Relaxed structures: CdBrI

Biaxial strain was applied to a sheet of CdBrI in its plane. Positive strain is tensile. Only the atoms relaxed in the strained cells.

A sheet of CdBrI, relaxed in PBEsol (VASP):
3
Lattice="4.1062 0 0 -2.0531 3.5561 0 0 0 16.2934" pbc="T T F"
I 0 2.371 6.515
Cd 0 0 8.267
Br 2.053 1.185 9.771

A sheet of CdBrI, -0.8% biaxial strain in its plane, relaxed in PBEsol (VASP):
3
Lattice="4.0734 0 0 -2.0367 3.5277 0 0 0 16.2934" pbc="T T F"
I 0 2.352 6.499
Cd 0 0 8.267
Br 2.037 1.176 9.786

A sheet of CdBrI, +0.8% biaxial strain in its plane, relaxed in PBEsol (VASP):
3
Lattice="4.1391 0 0 -2.0696 3.5846 0 0 0 16.2934" pbc="T T F"
I 0 2.39 6.531
Cd 0 0 8.266
Br 2.07 1.195 9.755

A sheet of CdBrI, +1.6% biaxial strain in its plane, relaxed in PBEsol (VASP):
3
Lattice="4.172 0 0 -2.086 3.613 0 0 0 16.2934" pbc="T T F"
I 0 2.409 6.547
Cd 0 0 8.266
Br 2.086 1.204 9.739
